Relaxed structures: TiTaGeSi3

Films of TiTaGeSi3 with (100) faces were cut to different thicknesses. Each has the bulk's composition, and bare surfaces. Indices refer to the conventional cell of the ordered crystal (C2). The in-plane lattice was held at the bulk's, and all atoms relaxed.

TiTaGeSi3 (C2), relaxed in PBEsol (VASP):
{"group": "C2", "cell": {"a": 4.818, "b": 8.323, "c": 4.947, "beta": 119.09}, "sites": [["Ge", "2b", 0, 0.9079, 0.5], ["Si", "2a", 0, 0.1608, 0], ["Si", "2a", 0, 0.8364, 0], ["Si", "2b", 0, 0.5941, 0.5], ["Ta", "2a", 0, 0.5017, 0], ["Ti", "2b", 0, 0.2492, 0.5]]}

The (100) surface of TiTaGeSi3 (C2), 4.2 Å film, relaxed in PBEsol (VASP):
12
Lattice="8.3237 0 0 0 4.9467 0 0 0 15.1064" pbc="T T F"
Ge 4.549 4.395 6.063
Si 5.977 1.595 6.253
Si 2.548 1.139 6.464
Si 7.764 3.543 6.659
Ti 1.982 3.614 6.786
Ta 0.07 1.054 7.111
Ta 4.232 2.47 7.995
Ti 6.143 4.857 8.32
Si 3.603 4.928 8.448
Si 6.71 2.385 8.643
Si 1.815 1.929 8.854
Ge 0.387 4.076 9.044

The (100) surface of TiTaGeSi3 (C2), 6.3 Å film, relaxed in PBEsol (VASP):
18
Lattice="8.3237 0 0 0 4.9467 0 0 0 17.2128" pbc="T T F"
Si 7.658 3.682 6.419
Ge 4.705 3.868 6.355
Si 2.717 1.163 6.516
Ti 1.999 3.611 6.532
Ta 0.039 1.202 6.582
Si 5.737 1.437 6.563
Si 1.37 2.349 8.606
Ta 4.177 2.349 8.606
Si 7.034 2.349 8.606
Ge 0.73 4.823 8.606
Si 3.431 4.823 8.606
Ti 6.217 4.823 8.606
Si 5.737 3.262 10.65
Ta 0.039 3.496 10.631
Ti 1.999 1.087 10.681
Si 2.717 3.535 10.697
Si 7.658 1.017 10.794
Ge 4.705 0.831 10.858

The (100) surface of TiTaGeSi3 (C2), 8.4 Å film, relaxed in PBEsol (VASP):
24
Lattice="8.3237 0 0 0 4.9467 0 0 0 19.3192" pbc="T T F"
Ge 4.695 3.98 6.243
Si 5.776 1.517 6.447
Si 2.656 1.138 6.514
Si 7.714 3.633 6.493
Ti 1.998 3.595 6.621
Ta 0.043 1.157 6.681
Ta 4.168 2.376 8.431
Si 3.398 4.836 8.545
Ti 6.227 4.824 8.478
Si 7 2.357 8.601
Si 1.373 2.249 8.691
Ge 0.733 4.709 8.716
Ge 4.895 1.164 10.603
Si 5.535 3.625 10.628
Si 2.838 3.516 10.719
Ti 2.065 1.049 10.841
Si 7.56 1.037 10.774
Ta 0.006 3.498 10.888
Ta 4.205 4.716 12.638
Ti 6.16 2.278 12.698
Si 3.552 2.24 12.826
Si 6.818 4.735 12.806
Si 1.615 4.356 12.873
Ge 0.533 1.893 13.077
